Relaxed structures: TaWMo2Se8

In TaWMo2Se8, one Mo atom in 4 (site 1 of 2) was replaced by Nb, Sb or Bi. All runs used one cell of 24 atoms, in which the atoms and the lattice relaxed.

TaWMo2Se8 (Cm), relaxed in r2SCAN+D3(BJ):
{"group": "Cm", "cell": {"a": 26.465, "b": 3.341, "c": 5.793, "beta": 102.64}, "sites": [["Mo", "2a", 0.125, 0.5, 0.2895], ["Mo", "2a", 0.375, 0, 0.7072], ["Se", "2a", 0.0599, 0.5, 0.8957], ["Se", "2a", 0.0612, 0, 0.3914], ["Se", "2a", 0.1888, 0, 0.5189], ["Se", "2a", 0.1901, 0.5, 0.0259], ["Se", "2a", 0.3113, 0.5, 0.4775], ["Se", "2a", 0.3114, 0, 0.9785], ["Se", "2a", 0.4386, 0, 0.1055], ["Se", "2a", 0.4387, 0.5, 0.6051], ["Ta", "2a", 0.125, 0, 0.795], ["W", "2a", 0.375, 0.5, 0.2096]]}

TaWMo2Se8 (Cm), relaxed in rVV10:
{"group": "Cm", "cell": {"a": 26.742, "b": 3.393, "c": 5.885, "beta": 102.71}, "sites": [["Mo", "2a", 0.125, 0.5, 0.2912], ["Mo", "2a", 0.375, 0, 0.7072], ["Se", "2a", 0.0595, 0.5, 0.8955], ["Se", "2a", 0.0603, 0, 0.3906], ["Se", "2a", 0.1897, 0, 0.5198], ["Se", "2a", 0.1905, 0.5, 0.0266], ["Se", "2a", 0.3107, 0.5, 0.477], ["Se", "2a", 0.3108, 0, 0.9778], ["Se", "2a", 0.4392, 0, 0.1059], ["Se", "2a", 0.4393, 0.5, 0.6058], ["Ta", "2a", 0.125, 0, 0.793], ["W", "2a", 0.375, 0.5, 0.2097]]}

TaWMo2Se8 (started in Cm), relaxed in HSE06+D3(BJ):
24
Lattice="-0.0004 6.5504 0.0013 1.1792 -3.2764 -5.5555 -12.7075 -1.6368 0.2006" pbc="T T T"
Se -6.651 -3.276 -5.267
Se -6.651 0 -5.267
Se -0.436 -1.638 -4.936
Se -0.436 1.637 -4.935
W -2.243 -0.001 -4.342
W -2.243 3.274 -4.341
Mo -8.692 -3.276 -3.807
Mo -8.693 0 -3.806
Se -10.495 -1.638 -3.219
Se -10.495 1.637 -3.218
Se -4.245 0 -2.836
Se -4.245 3.275 -2.835
Se -7.283 -1.638 -2.538
Se -7.283 1.637 -2.538
Se -1.028 0 -2.152
Se -1.028 3.275 -2.151
Mo -2.831 1.637 -1.576
Mo -2.831 4.913 -1.575
Ta -9.292 -1.637 -0.974
Ta -9.293 1.638 -0.974
Se -11.142 0.001 -0.416
Se -11.142 3.276 -0.415
Se -4.832 1.638 -0.063
Se -4.832 4.913 -0.062

Nb substituting for Mo (site 1 of 2) in TaWMo2Se8 (Cm), 1 in 4, relaxed in r2SCAN+D3(BJ):
24
Lattice="-0.0002 6.7228 0 1.208 -3.3615 -5.6992 -13.1873 -1.6802 0.1704" pbc="T T T"
Se -7.035 0.001 -5.452
Se -6.949 -3.361 -5.444
Se -0.549 1.681 -5.079
Se -0.531 -1.681 -5.049
W -2.342 -0.004 -4.456
W -2.342 3.365 -4.456
Mo -9.023 -3.361 -3.969
Mo -9.042 0 -3.881
Se -10.835 -1.701 -3.319
Se -10.835 1.701 -3.319
Se -4.363 -0.022 -2.927
Se -4.361 3.383 -2.927
Se -7.631 -1.7 -2.64
Se -7.63 1.702 -2.64
Se -1.117 -0.023 -2.239
Se -1.117 3.384 -2.239
Nb -2.942 1.68 -1.629
Mo -2.941 5.042 -1.633
Ta -9.645 -1.617 -1.033
Ta -9.645 1.618 -1.034
Se -11.528 0.001 -0.459
Se -11.447 3.362 -0.431
Se -4.936 5.042 -0.054
Se -4.966 1.681 -0.034

Nb substituting for Mo (site 1 of 2) in TaWMo2Se8 (Cm), 1 in 4, relaxed in rVV10:
24
Lattice="0 6.8258 0.0001 1.2291 -3.4129 -5.791 -13.3195 -1.7064 0.1941" pbc="T T T"
Se -7.045 -3.413 -5.519
Se -7.049 0 -5.52
Se -0.531 1.707 -5.154
Se -0.513 -1.706 -5.124
W -2.36 -0.004 -4.52
W -2.36 3.417 -4.52
Mo -9.117 -3.414 -3.966
Mo -9.118 0 -3.961
Se -10.961 -1.708 -3.36
Se -10.961 1.707 -3.36
Se -4.418 -0.02 -2.968
Se -4.418 3.433 -2.968
Se -7.679 -1.708 -2.664
Se -7.677 1.707 -2.663
Se -1.109 -0.02 -2.266
Se -1.109 3.433 -2.266
Mo -2.968 5.119 -1.655
Nb -2.969 1.707 -1.649
Ta -9.735 1.702 -1.052
Ta -9.737 -1.703 -1.05
Se -11.61 0 -0.436
Se -11.605 3.412 -0.434
Se -5.003 5.12 -0.052
Se -5.032 1.707 -0.032

Nb substituting for Mo (site 1 of 2) in TaWMo2Se8 (Cm), 1 in 4, relaxed in HSE06+D3(BJ):
24
Lattice="-0.0007 6.5929 0.0008 1.1844 -3.2972 -5.5839 -12.6712 -1.6468 0.2208" pbc="T T T"
Se -6.566 -3.295 -5.28
Se -6.671 0.001 -5.283
Se -0.439 1.648 -4.961
Se -0.421 -1.648 -4.932
W -2.232 -0.003 -4.355
W -2.231 3.299 -4.355
Mo -8.649 -3.295 -3.867
Mo -8.673 0 -3.758
Se -10.455 -1.673 -3.22
Se -10.455 1.674 -3.22
Se -4.247 -0.023 -2.859
Se -4.245 3.318 -2.859
Se -7.262 -1.673 -2.542
Se -7.261 1.675 -2.542
Se -0.999 -0.024 -2.171
Se -0.999 3.32 -2.171
Nb -2.819 1.648 -1.585
Mo -2.819 4.944 -1.586
Ta -9.266 -1.575 -0.956
Ta -9.266 1.578 -0.957
Se -11.163 0.001 -0.421
Se -11.066 3.297 -0.379
Se -4.808 4.944 -0.053
Se -4.837 1.65 -0.034

Sb substituting for Mo (site 1 of 2) in TaWMo2Se8 (Cm), 1 in 4, relaxed in r2SCAN+D3(BJ):
24
Lattice="0 6.8573 0.0006 1.2353 -3.4292 -5.8245 -13.0875 -1.7142 0.2589" pbc="T T T"
Se -6.925 -3.431 -5.511
Se -6.927 0.003 -5.512
Se -0.537 1.714 -5.182
Se -0.475 -1.715 -5.055
W -2.297 -0.043 -4.529
W -2.298 3.471 -4.528
Mo -8.94 -3.43 -3.94
Mo -8.937 0.002 -3.936
Se -10.724 -1.713 -3.313
Se -10.725 1.713 -3.312
Se -4.321 -0.101 -3.021
Se -4.32 3.528 -3.019
Se -7.565 -1.715 -2.638
Se -7.562 1.716 -2.638
Se -1.058 -0.102 -2.33
Se -1.06 3.529 -2.329
Mo -2.902 5.143 -1.671
Sb -2.907 1.711 -1.637
Ta -9.569 -1.712 -0.998
Ta -9.564 1.713 -1
Se -11.381 0.002 -0.37
Se -11.379 3.428 -0.365
Se -4.875 5.143 -0.016
Se -4.979 1.714 0.071

Sb substituting for Mo (site 1 of 2) in TaWMo2Se8 (Cm), 1 in 4, relaxed in rVV10:
24
Lattice="-0.0002 6.9739 -0.0002 1.2564 -3.4868 -5.9232 -13.2017 -1.7432 0.2865" pbc="T T T"
Se -6.963 -3.491 -5.589
Se -6.963 0.004 -5.59
Se -0.52 1.744 -5.268
Se -0.446 -1.743 -5.115
W -2.312 -0.045 -4.594
W -2.312 3.533 -4.593
Mo -9.011 -3.489 -3.985
Mo -9.006 0.003 -3.981
Se -10.829 -1.741 -3.354
Se -10.83 1.741 -3.352
Se -4.38 -0.114 -3.074
Se -4.381 3.601 -3.074
Se -7.608 -1.745 -2.663
Se -7.601 1.745 -2.663
Se -1.034 -0.115 -2.366
Se -1.033 3.602 -2.367
Sb -2.929 1.744 -1.658
Mo -2.921 5.23 -1.708
Ta -9.652 -1.742 -1.005
Ta -9.643 1.742 -1.008
Se -11.495 0.002 -0.359
Se -11.491 3.485 -0.352
Se -4.93 5.231 -0.015
Se -5.054 1.744 0.091

Sb substituting for Mo (site 1 of 2) in TaWMo2Se8 (Cm), 1 in 4, relaxed in HSE06+D3(BJ):
24
Lattice="0.0015 6.718 -0.0001 1.2095 -3.3587 -5.7114 -12.5914 -1.6823 0.3029" pbc="T T T"
Se -6.535 -3.366 -5.351
Se -6.607 0 -5.353
Se -0.435 1.68 -5.052
Se -0.369 -1.678 -4.962
W -2.192 -0.058 -4.441
W -2.189 3.418 -4.443
Mo -8.578 -3.363 -3.867
Mo -8.59 -0.002 -3.781
Se -10.363 -1.7 -3.221
Se -10.363 1.695 -3.221
Se -4.206 -0.104 -2.953
Se -4.201 3.464 -2.952
Se -7.21 -1.705 -2.544
Se -7.205 1.698 -2.546
Se -0.948 -0.107 -2.266
Se -0.949 3.468 -2.267
Sb -2.78 1.678 -1.623
Mo -2.791 5.04 -1.591
Ta -9.208 -1.627 -0.931
Ta -9.199 1.622 -0.935
Se -11.058 -0.001 -0.343
Se -10.989 3.354 -0.304
Se -4.846 1.683 0.047
Se -4.753 5.038 -0.003

Bi substituting for Mo (site 1 of 2) in TaWMo2Se8 (Cm), 1 in 4, relaxed in r2SCAN+D3(BJ):
24
Lattice="-0.0003 6.8917 0.002 1.2421 -3.4476 -5.8584 -13.0842 -1.7222 0.2754" pbc="T T T"
Se -3.779 -1.723 -5.746
Se -6.922 -3.451 -5.535
Se -6.926 0.002 -5.536
Se -0.551 1.723 -5.205
Se -0.444 -1.723 -5.033
W -2.294 -0.073 -4.54
W -2.295 3.518 -4.538
Mo -8.932 -3.448 -3.952
Mo -8.928 0.001 -3.943
Se -10.711 -1.722 -3.317
Se -10.711 1.721 -3.314
Se -4.347 -0.155 -3.068
Se -4.345 3.597 -3.063
Se -7.566 -1.726 -2.642
Se -7.558 1.725 -2.642
Se -1.012 -0.156 -2.363
Se -1.016 3.598 -2.36
Bi -2.902 1.718 -1.654
Mo -2.897 5.169 -1.689
Ta -9.568 -1.718 -0.993
Ta -9.559 1.719 -0.995
Se -11.377 0.003 -0.357
Se -11.368 3.444 -0.347
Se -4.858 5.171 0.002

Bi substituting for Mo (site 1 of 2) in TaWMo2Se8 (Cm), 1 in 4, relaxed in rVV10:
24
Lattice="0.0002 7.0055 -0.0009 1.2619 -3.5019 -5.9518 -13.1996 -1.7518 0.301" pbc="T T T"
Se -3.831 -1.751 -5.823
Se -6.963 -3.507 -5.61
Se -6.962 0.006 -5.612
Se -0.532 1.751 -5.29
Se -0.418 -1.751 -5.092
W -2.31 -0.069 -4.602
W -2.31 3.572 -4.602
Mo -9.005 -3.505 -3.994
Mo -8.998 0.003 -3.989
Se -10.818 -1.748 -3.358
Se -10.817 1.748 -3.356
Se -4.406 -0.158 -3.114
Se -4.407 3.662 -3.115
Se -7.61 -1.753 -2.667
Se -7.598 1.754 -2.668
Se -0.992 -0.16 -2.393
Se -0.991 3.663 -2.394
Bi -2.925 1.753 -1.671
Mo -2.915 5.254 -1.729
Ta -9.652 -1.749 -1
Ta -9.639 1.749 -1.004
Se -11.492 0.003 -0.348
Se -11.482 3.5 -0.338
Se -4.915 5.253 -0.002

Bi substituting for Mo (site 1 of 2) in TaWMo2Se8 (Cm), 1 in 4, relaxed in HSE06+D3(BJ):
24
Lattice="0.0023 6.7516 -0.0007 1.2149 -3.3748 -5.7391 -12.5927 -1.6924 0.317" pbc="T T T"
Se -6.54 -3.386 -5.37
Se -6.609 -0.001 -5.374
Se -0.454 1.689 -5.068
Se -0.339 -1.685 -4.938
W -2.192 -0.089 -4.446
W -2.189 3.47 -4.449
Mo -8.574 -3.382 -3.872
Mo -8.583 -0.005 -3.788
Se -10.354 -1.708 -3.226
Se -10.354 1.699 -3.224
Se -4.241 -0.162 -3
Se -4.232 3.54 -2.997
Se -7.216 -1.716 -2.546
Se -7.201 1.705 -2.549
Se -0.898 -0.167 -2.296
Se -0.9 3.546 -2.297
Bi -2.772 1.687 -1.649
Mo -2.786 5.067 -1.609
Ta -9.213 -1.638 -0.923
Ta -9.197 1.629 -0.935
Se -11.057 -0.001 -0.33
Se -10.984 3.367 -0.287
Se -4.735 5.064 0.017
Se -4.889 1.692 0.083
